Relaxed structures: Sc2InN3

In Sc2InN3, a fraction x of the Sc atoms was replaced by Y. Every composition used one cell of 12 atoms with 4 of these sites, and the atoms and the lattice relaxed.

Sc2InN3 (Pmmm), relaxed in LDA (CP2K):
{"group": "Pmmm", "cell": {"a": 3.185, "b": 4.518, "c": 9.514}, "sites": [["In", "2q", 0, 0, 0.3294], ["N", "1d", 0.5, 0, 0.5], ["N", "1e", 0, 0.5, 0], ["N", "2r", 0, 0.5, 0.3328], ["N", "2s", 0.5, 0, 0.1567], ["Sc", "1a", 0, 0, 0], ["Sc", "1h", 0.5, 0.5, 0.5], ["Sc", "2t", 0.5, 0.5, 0.165]]}

YScInN3 (Pmmm), relaxed in PBEsol (VASP):
{"group": "Pmmm", "cell": {"a": 3.298, "b": 4.72, "c": 9.822}, "sites": [["In", "2q", 0, 0, 0.3292], ["N", "1d", 0.5, 0, 0.5], ["N", "1e", 0, 0.5, 0], ["N", "2r", 0, 0.5, 0.3229], ["N", "2s", 0.5, 0, 0.1672], ["Sc", "2t", 0.5, 0.5, 0.1662], ["Y", "1a", 0, 0, 0], ["Y", "1h", 0.5, 0.5, 0.5]]}

YScInN3 (Pmmm), relaxed in LDA (CP2K):
{"group": "Pmmm", "cell": {"a": 3.274, "b": 4.682, "c": 9.746}, "sites": [["In", "2q", 0, 0, 0.3289], ["N", "1d", 0.5, 0, 0.5], ["N", "1e", 0, 0.5, 0], ["N", "2r", 0, 0.5, 0.3225], ["N", "2s", 0.5, 0, 0.1666], ["Sc", "2t", 0.5, 0.5, 0.166], ["Y", "1a", 0, 0, 0], ["Y", "1h", 0.5, 0.5, 0.5]]}

Y2InN3 (Pmmm), relaxed in LDA (CP2K):
{"group": "Pmmm", "cell": {"a": 3.375, "b": 4.775, "c": 10.037}, "sites": [["In", "2q", 0, 0, 0.3324], ["N", "1d", 0.5, 0, 0.5], ["N", "1e", 0, 0.5, 0], ["N", "2r", 0, 0.5, 0.3344], ["N", "2s", 0.5, 0, 0.1655], ["Y", "1a", 0, 0, 0], ["Y", "1h", 0.5, 0.5, 0.5], ["Y", "2t", 0.5, 0.5, 0.1706]]}
